Computed properties of Ta3NbMo2 (I4/mmm)

This crystal was built from Ta3NbMo2 (P4/mmm) by rearranging the Nb and Mo atoms into a pattern of space group I4/mmm.

Structure relaxed by r2SCAN in the program VASP. Relaxed separately: PBEsol (GPAW) and the machine-learned potential PET-OMAD-S.

Computing times, on virtual CPUs of a shared Intel Xeon server
Method | k-points | One run
r2SCAN (VASP) | 7×7×7 | not given
r2SCAN (GPAW) | 7×7×7 | 17 min on 8 CPUs
PBEsol (GPAW) | 7×7×7 | 5.6 min on 8 CPUs
rSCAN (VASP) | 7×7×7 | not given
TM (VASP) | 7×7×7 | not given
PET-OMAD-S | n/a | under 1 s on 1 CPU
One run is the wall time to compute the 12-atom cell from scratch, at fixed geometry with those k-points, plus any analysis of its bands, orbitals and charges, which differs between methods.

The density of states is a broadened average over interpolated bands, and can be 20% or more from the value at the Fermi level itself. The k-mesh alone can make changes of about 3% in the density of states, so its trend here is hardly resolved.

data_Ta3NbMo2
_symmetry_space_group_name_H-M 'I4/mmm'
_symmetry_Int_Tables_number 139
_cell_length_a 4.588
_cell_length_b 4.588
_cell_length_c 19.507
_cell_angle_alpha 90
_cell_angle_beta 90
_cell_angle_gamma 90
loop_
_atom_site_label
_atom_site_fract_x
_atom_site_fract_y
_atom_site_fract_z
Nb1 0 0 0.334
Mo1 0 0 0.1673
Mo2 0 0 0.5
Mo3 0 0 0
Ta1 0 0.5 0.0814
Ta2 0 0.5 0.25

At 0 K, PET-OMAD-S finds no imaginary vibration in a supercell of 48 atoms. In r2SCAN another ordering, of space group P4/mmm, lies 12 meV/atom lower.

Formation energy (eV/atom): r2SCAN gives −0.118, PBEsol gives −0.118, PET-OMAD-S gives −0.109
Volume per atom (Å³): r2SCAN gives 17.11, PBEsol gives 16.72, PET-OMAD-S gives 16.71
Bulk modulus (GPa): PET-OMAD-S gives 194
Density of states within 0.4 eV of E_F (states/eV per atom): r2SCAN gives 0.97, PBEsol gives 0.97

It has no band gap in r2SCAN, and the states at the Fermi level are mainly Ta d, Mo d and Nb d.